Relaxed structures: NiSi

Biaxial strain was applied to NiSi in the (001) plane. Positive strain is tensile. The atoms and the rest of the lattice relaxed, so that the only stress is the imposed one.

NiSi (Pnma), -1.2% biaxial strain in the (001) plane, relaxed in PBEsol (VASP):
{"group": "Pnma", "cell": {"a": 5.021, "b": 3.335, "c": 5.576}, "sites": [["Ni", "4c", 0.0097, 0.25, 0.8119], ["Si", "4c", 0.1789, 0.25, 0.4145]]}

NiSi (Pnma), +1.2% biaxial strain in the (001) plane, relaxed in PBEsol (VASP):
{"group": "Pnma", "cell": {"a": 5.143, "b": 3.416, "c": 5.436}, "sites": [["Ni", "4c", 0.0098, 0.25, 0.8137], ["Si", "4c", 0.1786, 0.25, 0.4093]]}

NiSi (Pnma), +2.4% biaxial strain in the (001) plane, relaxed in PBEsol (VASP):
{"group": "Pnma", "cell": {"a": 5.204, "b": 3.456, "c": 5.362}, "sites": [["Ni", "4c", 0.0097, 0.25, 0.8145], ["Si", "4c", 0.1785, 0.25, 0.4064]]}

NiSi (Pnma), +2.4% biaxial strain in the (001) plane, other dimensions held, relaxed in PBEsol (VASP):
{"group": "Pnma", "cell": {"a": 5.204, "b": 3.456, "c": 5.507}, "sites": [["Ni", "4c", 0.0082, 0.25, 0.8119], ["Si", "4c", 0.1805, 0.25, 0.4102]]}
